Relaxed structures: CuSn2

In CuSn2, a fraction x of the Sn atoms was replaced by Pb. Every composition used one cell of 12 atoms with 8 of these sites, and the atoms and the lattice relaxed.

CuSn2 (Fm-3m), relaxed in SOGGA (VASP):
{"group": "Fm-3m", "cell": {"a": 6.352}, "sites": [["Cu", "4a", 0, 0, 0], ["Sn", "8c", 0.25, 0.25, 0.25]]}

CuSn2 (Fm-3m), relaxed in r2SCAN+SOC (our DFT code):
{"group": "Fm-3m", "cell": {"a": 6.421}, "sites": [["Cu", "4a", 0, 0, 0], ["Sn", "8c", 0.25, 0.25, 0.25]]}

CuSn2 (Fm-3m), relaxed in HISS (our DFT code):
{"group": "Fm-3m", "cell": {"a": 6.419}, "sites": [["Cu", "4a", 0, 0, 0], ["Sn", "8c", 0.25, 0.25, 0.25]]}

Cu2Sn3Pb (Pn-3m), relaxed in PBEsol (our DFT code):
{"group": "Pn-3m", "origin": 2, "cell": {"a": 6.458}, "sites": [["Cu", "4c", 0, 0, 0.5], ["Pb", "2a", 0.25, 0.25, 0.25], ["Sn", "6d", 0.25, 0.25, 0.75]]}

Cu2Sn3Pb (Pn-3m), relaxed in r2SCAN+SOC (our DFT code):
{"group": "Pn-3m", "origin": 2, "cell": {"a": 6.495}, "sites": [["Cu", "4c", 0, 0, 0.5], ["Pb", "2a", 0.25, 0.25, 0.25], ["Sn", "6d", 0.25, 0.25, 0.75]]}

Cu2Sn3Pb (Pn-3m), relaxed in HISS (our DFT code):
{"group": "Pn-3m", "origin": 2, "cell": {"a": 6.501}, "sites": [["Cu", "4c", 0, 0, 0.5], ["Pb", "2a", 0.25, 0.25, 0.25], ["Sn", "6d", 0.25, 0.25, 0.75]]}

Cu4Sn3Pb5 (P-43m), relaxed in PBEsol (our DFT code):
{"group": "P-43m", "cell": {"a": 6.561}, "sites": [["Cu", "4e", 0.2558, 0.2558, 0.2558], ["Pb", "1a", 0, 0, 0], ["Pb", "1b", 0.5, 0.5, 0.5], ["Pb", "3d", 0, 0, 0.5], ["Sn", "3c", 0, 0.5, 0.5]]}

Cu4Sn3Pb5 (P-43m), relaxed in SOGGA (VASP):
{"group": "P-43m", "cell": {"a": 6.525}, "sites": [["Cu", "4e", 0.2552, 0.2552, 0.2552], ["Pb", "1a", 0, 0, 0], ["Pb", "1b", 0.5, 0.5, 0.5], ["Pb", "3d", 0, 0, 0.5], ["Sn", "3c", 0, 0.5, 0.5]]}

Cu4Sn3Pb5 (P-43m), relaxed in r2SCAN+SOC (our DFT code):
{"group": "P-43m", "cell": {"a": 6.606}, "sites": [["Cu", "4e", 0.2568, 0.2568, 0.2568], ["Pb", "1a", 0, 0, 0], ["Pb", "1b", 0.5, 0.5, 0.5], ["Pb", "3d", 0, 0, 0.5], ["Sn", "3c", 0, 0.5, 0.5]]}

Cu4Sn3Pb5 (P-43m), relaxed in HISS (our DFT code):
{"group": "P-43m", "cell": {"a": 6.617}, "sites": [["Cu", "4e", 0.2556, 0.2556, 0.2556], ["Pb", "1a", 0, 0, 0], ["Pb", "1b", 0.5, 0.5, 0.5], ["Pb", "3d", 0, 0, 0.5], ["Sn", "3c", 0, 0.5, 0.5]]}

Cu4Sn3Pb5 (P-43m), relaxed in HSE06 (our DFT code):
{"group": "P-43m", "cell": {"a": 6.64}, "sites": [["Cu", "4e", 0.2557, 0.2557, 0.2557], ["Pb", "1a", 0, 0, 0], ["Pb", "1b", 0.5, 0.5, 0.5], ["Pb", "3d", 0, 0, 0.5], ["Sn", "3c", 0, 0.5, 0.5]]}

Cu4SnPb7 (P-43m), relaxed in PBEsol (our DFT code):
{"group": "P-43m", "cell": {"a": 6.62}, "sites": [["Cu", "4e", 0.2573, 0.2573, 0.7427], ["Pb", "1a", 0, 0, 0], ["Pb", "3c", 0, 0.5, 0.5], ["Pb", "3d", 0, 0, 0.5], ["Sn", "1b", 0.5, 0.5, 0.5]]}

Cu4SnPb7 (P-43m), relaxed in r2SCAN+SOC (our DFT code):
{"group": "P-43m", "cell": {"a": 6.673}, "sites": [["Cu", "4e", 0.2592, 0.2592, 0.7408], ["Pb", "1a", 0, 0, 0], ["Pb", "3c", 0, 0.5, 0.5], ["Pb", "3d", 0, 0, 0.5], ["Sn", "1b", 0.5, 0.5, 0.5]]}

Cu4SnPb7 (P-43m), relaxed in HISS (our DFT code):
{"group": "P-43m", "cell": {"a": 6.677}, "sites": [["Cu", "4e", 0.2569, 0.2569, 0.7431], ["Pb", "1a", 0, 0, 0], ["Pb", "3c", 0, 0.5, 0.5], ["Pb", "3d", 0, 0, 0.5], ["Sn", "1b", 0.5, 0.5, 0.5]]}

CuPb2 (Fm-3m), relaxed in r2SCAN (our DFT code):
{"group": "Fm-3m", "cell": {"a": 6.703}, "sites": [["Cu", "4a", 0, 0, 0], ["Pb", "8c", 0.25, 0.25, 0.25]]}

CuPb2 (Fm-3m), relaxed in PBEsol (our DFT code):
{"group": "Fm-3m", "cell": {"a": 6.648}, "sites": [["Cu", "4a", 0, 0, 0], ["Pb", "8c", 0.25, 0.25, 0.25]]}

CuPb2 (Fm-3m), relaxed in SOGGA (VASP):
{"group": "Fm-3m", "cell": {"a": 6.611}, "sites": [["Cu", "4a", 0, 0, 0], ["Pb", "8c", 0.25, 0.25, 0.25]]}

CuPb2 (Fm-3m), relaxed in r2SCAN+SOC (our DFT code):
{"group": "Fm-3m", "cell": {"a": 6.703}, "sites": [["Cu", "4a", 0, 0, 0], ["Pb", "8c", 0.25, 0.25, 0.25]]}

CuPb2 (Fm-3m), relaxed in HISS (our DFT code):
{"group": "Fm-3m", "cell": {"a": 6.706}, "sites": [["Cu", "4a", 0, 0, 0], ["Pb", "8c", 0.25, 0.25, 0.25]]}
